PbGa4 (P4/nbm)

PbGa4 was derived from InGa4 (P4/nbm; itself made from PtPb4 by substitution) by replacing In by Pb.

Structure relaxed by PBEsol in the program Quantum ESPRESSO. Relaxed separately: the machine-learned potential MACE-MPA-0.

Computing times, on virtual CPUs of a shared server
Method | k-points | One run
PBEsol (Quantum ESPRESSO) | 6×6×5 | 4.5 min on 8 CPUs
r2SCAN+rVV10 (VASP) | 6×6×5 | not given
MACE-MPA-0 | n/a | 1.2 s on 1 CPU
One run is the wall time to compute the 10-atom cell from scratch, at fixed geometry with those k-points, plus any analysis of its bands, orbitals and charges, which differs between methods.

The cell's proportions changed by 26% as it relaxed. A machine-learned potential finds that this structure, once disturbed, distorts and gains at least 9 meV per atom. The density of states is a broadened average over interpolated bands, and can be 20% or more from the value at the Fermi level itself.

The crystal is tetragonal, P4/nbm (No. 125, origin choice 1), with a = 5.347 Å, c = 7.467 Å. Its sites are Ga 8m (0.313, 0.187, 0.331); Pb 2a (0, 0, 0).

Property | Method and value
Formation energy (eV/atom) | PBEsol gives 0.077, MACE-MPA-0 gives 0.048
Volume per atom (Å³) | PBEsol gives 21.35, MACE-MPA-0 gives 22.80
Bulk modulus (GPa) | MACE-MPA-0 gives 41
Density of states at E_F (states/eV per atom) | PBEsol gives 0.45
Highest phonon at Γ (cm⁻¹) | MACE-MPA-0 gives 142

It has no band gap in PBEsol.

At 0 K, local-orbital AM05 in the program SIESTA finds a vibration that is very soft or unstable. In PBEsol it is unstable against its elements.